Relaxed structures: NbWSi4

The amount of Ga in NbWSi4 was varied, by putting it in place of one Si atom (next to 2 Nb, 5 Si and 3 W) in cells of 36, 18 and 12 atoms. In each cell the atoms and the lattice relaxed.

Ga substituting for Si (next to 2 Nb, 5 Si and 3 W) in NbWSi4 (C2/m), 4.17% Ga, relaxed in PBE (VASP):
36
Lattice="-1.8711 4.8848 -6.0641 1.8711 4.8848 6.0641 8.7069 0 0.0638" pbc="T T T"
Ga 0.6 4.885 -5.056
Si 3.096 4.885 -4.047
Nb 1.25 3.231 -2.988
Nb 5.587 4.885 -2.984
Nb 1.25 6.538 -2.988
Si 3.723 3.259 -1.966
Si -0.617 4.885 -2.02
Si 3.723 6.511 -1.966
Si 8.074 1.626 -1.931
Si 8.074 8.144 -1.931
Si 1.851 1.629 -0.975
Si 1.861 4.885 -0.971
Si 1.851 8.141 -0.975
Si 6.214 3.26 -0.946
Si 6.214 6.509 -0.946
W 4.39 1.658 0.018
W 0 3.263 -0.002
W 4.356 4.885 0.032
W 0 6.507 -0.002
W 4.39 8.111 0.018
Si 6.847 1.632 1.04
Si 2.504 3.237 1.007
Si 6.852 4.885 1.04
Si 2.504 6.533 1.007
Si 6.847 8.137 1.04
Si 0.618 1.636 1.995
Si 4.987 3.259 2.028
Si 0.634 4.885 1.991
Si 4.987 6.51 2.028
Si 0.618 8.133 1.995
Nb 3.112 4.885 3.046
Nb 7.465 3.26 3.078
Nb 7.465 6.509 3.078
Si 5.593 4.885 4.129
Si 8.077 4.885 5.124
W 10.541 4.885 6.115

Ga substituting for Si (next to 2 Nb, 5 Si and 3 W) in NbWSi4 (C2/m), 4.17% Ga, relaxed in r2SCAN (VASP):
36
Lattice="-1.8497 4.86 -6.0455 1.8497 4.86 6.0455 8.6498 0 0.0505" pbc="T T T"
Ga 0.609 4.86 -5.054
Si 3.082 4.86 -4.053
Nb 1.246 3.216 -2.983
Nb 5.555 4.86 -2.985
Nb 1.246 6.504 -2.983
Si 3.701 3.242 -1.954
Si -0.611 4.86 -2.002
Si 3.701 6.478 -1.954
Si 8.023 1.618 -1.926
Si 8.023 8.102 -1.926
Si 1.838 1.62 -0.965
Si 1.846 4.86 -0.964
Si 1.838 8.1 -0.965
Si 6.171 3.243 -0.944
Si 6.171 6.477 -0.944
W 4.359 1.649 0.012
W 0 3.246 -0.002
W 4.327 4.86 0.026
W 0 6.474 -0.002
W 4.359 8.071 0.012
Si 6.804 1.624 1.018
Si 2.488 3.22 0.992
Si 6.808 4.86 1.018
Si 2.488 6.5 0.992
Si 6.804 8.096 1.018
Si 0.613 1.626 1.976
Si 4.951 3.242 2.003
Si 0.627 4.86 1.972
Si 4.951 6.478 2.003
Si 0.613 8.094 1.976
Nb 3.088 4.86 3.033
Nb 7.412 3.244 3.059
Nb 7.412 6.476 3.059
Si 5.55 4.86 4.122
Si 8.014 4.86 5.108
W 10.464 4.86 6.084

Ga substituting for Si (next to 2 Nb, 5 Si and 3 W) in NbWSi4 (C2/m), 8.33% Ga, relaxed in PBE (VASP):
18
Lattice="2.4858 0 -6.0354 4.3715 -4.888 0.0368 -4.3715 -4.888 -0.0368" pbc="T T T"
Si 0.624 -8.123 -5.062
Ga 0.596 -4.888 -5.062
Si 0.624 -1.653 -5.062
Si 3.11 -4.888 -4.053
Si 3.112 -8.141 -4.036
Si 3.112 -1.635 -4.036
Nb 1.251 -6.54 -2.99
Nb 5.606 -4.888 -2.983
Nb 1.251 -3.236 -2.99
Si 3.732 -6.513 -1.962
Si -0.623 -4.888 -1.995
Si 3.732 -3.263 -1.962
Si -2.508 -6.515 -1.012
Si 1.867 -4.888 -0.966
Si -2.508 -3.262 -1.012
W 0.036 -6.541 -0.016
W 4.337 -4.888 0.024
W 0.036 -3.235 -0.016

Ga substituting for Si (next to 2 Nb, 5 Si and 3 W) in NbWSi4 (C2/m), 8.33% Ga, relaxed in r2SCAN (VASP):
18
Lattice="2.4763 0 -6.018 4.3419 -4.8661 0.0314 -4.3419 -4.8661 -0.0314" pbc="T T T"
Si 0.629 -8.086 -5.054
Ga 0.601 -4.866 -5.056
Si 0.629 -1.646 -5.054
Si 3.095 -4.866 -4.055
Si 3.098 -8.106 -4.04
Si 3.098 -1.627 -4.04
Nb 1.246 -6.509 -2.984
Nb 5.572 -4.866 -2.979
Nb 1.246 -3.223 -2.984
Si -0.618 -4.866 -1.975
Si -0.633 -1.618 -1.978
Si 3.709 -3.248 -1.947
Si -2.493 -6.485 -0.996
Si 1.852 -4.866 -0.956
Si -2.493 -3.247 -0.996
W 0.034 -6.511 -0.015
W 4.309 -4.866 0.02
W 0.034 -3.222 -0.015

Ga substituting for Si (next to 2 Nb, 5 Si and 3 W) in NbWSi4 (C2/m), 12.5% Ga, relaxed in PBE (VASP):
12
Lattice="-4.3869 1.6298 -0.0388 0.001 6.5219 -0.0001 -1.8953 -1.6307 -6.084" pbc="T T T"
Ga -3.794 -0.001 -5.109
Si -3.758 3.261 -5.111
Si -1.281 0.01 -4.098
Si -5.647 4.883 -4.125
Nb -3.14 1.658 -3.033
Nb -3.133 4.864 -3.033
Si -5.014 6.517 -2.07
Si -0.648 1.632 -1.97
Si -2.516 3.27 -0.999
Si -2.512 6.514 -1.015
W -4.351 4.917 -0.055
W -4.384 8.123 -0.073

Ga substituting for Si (next to 2 Nb, 5 Si and 3 W) in NbWSi4 (C2/m), 12.5% Ga, relaxed in r2SCAN (VASP):
12
Lattice="-4.357 1.6212 -0.0326 0.0012 6.4879 -0.0005 -1.8738 -1.6218 -6.0637" pbc="T T T"
Ga -3.757 -0.001 -5.099
Si -3.722 3.245 -5.1
Si -5.62 1.629 -4.131
Si -5.601 4.861 -4.118
Nb -3.114 1.647 -3.023
Nb -3.108 4.84 -3.022
Si -0.642 1.622 -1.95
Si -4.977 6.484 -2.045
Si -2.501 3.252 -0.983
Si -2.498 6.481 -0.998
W -4.355 8.082 -0.065
W -4.323 4.889 -0.048
